Relaxed structures: Mg2Zn3S4Se

In Mg2Zn3S4Se, every Mg atom was replaced by Cd, Hg or Pb. Each began in the structure of Mg2Zn3S4Se, and the atoms and the lattice relaxed within its symmetry.

Cd2Zn3S4Se (R3m), relaxed in PBEsol (VASP):
{"group": "R3m", "cell": {"a": 3.949, "c": 48.915}, "sites": [["Cd", "3a", 0, 0, 0.8666], ["Cd", "3a", 0, 0, 0.9998], ["S", "3a", 0, 0, 0.3129], ["S", "3a", 0, 0, 0.5129], ["S", "3a", 0, 0, 0.7847], ["S", "3a", 0, 0, 0.9179], ["Se", "3a", 0, 0, 0.0533], ["Zn", "3a", 0, 0, 0.2655], ["Zn", "3a", 0, 0, 0.4656], ["Zn", "3a", 0, 0, 0.7374]]}

Hg2Zn3S4Se (R3m), relaxed in PBEsol (VASP):
{"group": "R3m", "cell": {"a": 3.959, "c": 49.166}, "sites": [["Hg", "3a", 0, 0, 0.0005], ["Hg", "3a", 0, 0, 0.8671], ["S", "3a", 0, 0, 0.3124], ["S", "3a", 0, 0, 0.5123], ["S", "3a", 0, 0, 0.7845], ["S", "3a", 0, 0, 0.9181], ["Se", "3a", 0, 0, 0.0536], ["Zn", "3a", 0, 0, 0.2654], ["Zn", "3a", 0, 0, 0.4653], ["Zn", "3a", 0, 0, 0.7375]]}

Cd2Zn3S4Se (R3m), held on the lattice of Mg2Zn3S4Se, relaxed in PBEsol (VASP):
{"group": "R3m", "cell": {"a": 3.911, "c": 47.95}, "sites": [["Cd", "3a", 0, 0, 0.8666], ["Cd", "3a", 0, 0, 0.9998], ["S", "3a", 0, 0, 0.3129], ["S", "3a", 0, 0, 0.513], ["S", "3a", 0, 0, 0.7849], ["S", "3a", 0, 0, 0.9182], ["Se", "3a", 0, 0, 0.0535], ["Zn", "3a", 0, 0, 0.2652], ["Zn", "3a", 0, 0, 0.4653], ["Zn", "3a", 0, 0, 0.7373]]}
